Relaxed structures: TiPd2Zn

In TiPd2Zn, one Ti atom in 8 was replaced by V, Zr or Nb. All runs used one cell of 32 atoms, in which the atoms and the lattice relaxed.

TiPd2Zn (I4/mmm), relaxed in r2SCAN+rVV10:
{"group": "I4/mmm", "cell": {"a": 3.938, "c": 7.414}, "sites": [["Pd", "4d", 0, 0.5, 0.25], ["Ti", "2a", 0, 0, 0], ["Zn", "2b", 0, 0, 0.5]]}

V substituting for Ti in TiPd2Zn (I4/mmm), 1 in 8, spin-polarized, relaxed in r2SCAN:
{"group": "I4/mmm", "cell": {"a": 7.889, "c": 14.92}, "sites": [["Pd", "16n", 0, 0.2496, 0.3756], ["Pd", "16n", 0, 0.2504, 0.1267], ["Ti", "2b", 0, 0, 0.5], ["Ti", "4c", 0, 0.5, 0], ["Ti", "8f", 0.25, 0.25, 0.25], ["V", "2a", 0, 0, 0], ["Zn", "4d", 0, 0.5, 0.25], ["Zn", "4e", 0, 0, 0.2507], ["Zn", "8h", 0.2464, 0.2464, 0]]}

V substituting for Ti in TiPd2Zn (I4/mmm), 1 in 8, spin-polarized, relaxed in PBEsol:
{"group": "I4/mmm", "cell": {"a": 7.821, "c": 14.861}, "sites": [["Pd", "16n", 0, 0.2488, 0.1259], ["Pd", "16n", 0, 0.2501, 0.3755], ["Ti", "2b", 0, 0, 0.5], ["Ti", "4c", 0, 0.5, 0], ["Ti", "8f", 0.25, 0.25, 0.25], ["V", "2a", 0, 0, 0], ["Zn", "4d", 0, 0.5, 0.25], ["Zn", "4e", 0, 0, 0.251], ["Zn", "8h", 0.2465, 0.2465, 0]]}

V substituting for Ti in TiPd2Zn (I4/mmm), 1 in 8, spin-polarized, relaxed in r2SCAN+rVV10:
{"group": "I4/mmm", "cell": {"a": 7.856, "c": 14.874}, "sites": [["Pd", "16n", 0, 0.2496, 0.3756], ["Pd", "16n", 0, 0.2503, 0.1266], ["Ti", "2b", 0, 0, 0.5], ["Ti", "4c", 0, 0.5, 0], ["Ti", "8f", 0.25, 0.25, 0.25], ["V", "2a", 0, 0, 0], ["Zn", "4d", 0, 0.5, 0.25], ["Zn", "4e", 0, 0, 0.2507], ["Zn", "8h", 0.2464, 0.2464, 0]]}

Zr substituting for Ti in TiPd2Zn (I4/mmm), 1 in 8, relaxed in r2SCAN:
{"group": "I4/mmm", "cell": {"a": 7.938, "c": 14.955}, "sites": [["Pd", "16n", 0, 0.2492, 0.3744], ["Pd", "16n", 0, 0.2541, 0.127], ["Ti", "2b", 0, 0, 0.5], ["Ti", "4c", 0, 0.5, 0], ["Ti", "8f", 0.25, 0.25, 0.25], ["Zn", "4d", 0, 0.5, 0.25], ["Zn", "4e", 0, 0, 0.2491], ["Zn", "8h", 0.2457, 0.2457, 0.5], ["Zr", "2a", 0, 0, 0]]}

Zr substituting for Ti in TiPd2Zn (I4/mmm), 1 in 8, relaxed in PBEsol:
{"group": "I4/mmm", "cell": {"a": 7.857, "c": 14.96}, "sites": [["Pd", "16n", 0, 0.2493, 0.3743], ["Pd", "16n", 0, 0.2539, 0.1269], ["Ti", "2b", 0, 0, 0.5], ["Ti", "4c", 0, 0.5, 0], ["Ti", "8f", 0.25, 0.25, 0.25], ["Zn", "4d", 0, 0.5, 0.25], ["Zn", "4e", 0, 0, 0.2491], ["Zn", "8h", 0.2457, 0.2457, 0.5], ["Zr", "2a", 0, 0, 0]]}

Zr substituting for Ti in TiPd2Zn (I4/mmm), 1 in 8, relaxed in r2SCAN+rVV10:
{"group": "I4/mmm", "cell": {"a": 7.904, "c": 14.911}, "sites": [["Pd", "16n", 0, 0.2492, 0.3744], ["Pd", "16n", 0, 0.2541, 0.127], ["Ti", "2b", 0, 0, 0.5], ["Ti", "4c", 0, 0.5, 0], ["Ti", "8f", 0.25, 0.25, 0.25], ["Zn", "4d", 0, 0.5, 0.25], ["Zn", "4e", 0, 0, 0.2491], ["Zn", "8h", 0.2457, 0.2457, 0.5], ["Zr", "2a", 0, 0, 0]]}

Nb substituting for Ti in TiPd2Zn (I4/mmm), 1 in 8, relaxed in r2SCAN:
{"group": "I4/mmm", "cell": {"a": 7.907, "c": 14.958}, "sites": [["Nb", "2a", 0, 0, 0], ["Pd", "16n", 0, 0.2503, 0.1274], ["Pd", "16n", 0, 0.2503, 0.3752], ["Ti", "2b", 0, 0, 0.5], ["Ti", "4c", 0, 0.5, 0], ["Ti", "8f", 0.25, 0.25, 0.25], ["Zn", "4d", 0, 0.5, 0.25], ["Zn", "4e", 0, 0, 0.2516], ["Zn", "8h", 0.2494, 0.2494, 0]]}

Nb substituting for Ti in TiPd2Zn (I4/mmm), 1 in 8, relaxed in PBEsol:
{"group": "I4/mmm", "cell": {"a": 7.831, "c": 14.952}, "sites": [["Nb", "2a", 0, 0, 0], ["Pd", "16n", 0, 0.2502, 0.375], ["Pd", "16n", 0, 0.2503, 0.127], ["Ti", "2b", 0, 0, 0.5], ["Ti", "4c", 0, 0.5, 0], ["Ti", "8f", 0.25, 0.25, 0.25], ["Zn", "4d", 0, 0.5, 0.25], ["Zn", "4e", 0, 0, 0.2513], ["Zn", "8h", 0.25, 0.25, 0.5]]}

Nb substituting for Ti in TiPd2Zn (I4/mmm), 1 in 8, relaxed in r2SCAN+rVV10:
{"group": "I4/mmm", "cell": {"a": 7.875, "c": 14.912}, "sites": [["Nb", "2a", 0, 0, 0], ["Pd", "16n", 0, 0.2503, 0.3751], ["Pd", "16n", 0, 0.2503, 0.1273], ["Ti", "2b", 0, 0, 0.5], ["Ti", "4c", 0, 0.5, 0], ["Ti", "8f", 0.25, 0.25, 0.25], ["Zn", "4d", 0, 0.5, 0.25], ["Zn", "4e", 0, 0, 0.2515], ["Zn", "8h", 0.2496, 0.2496, 0]]}
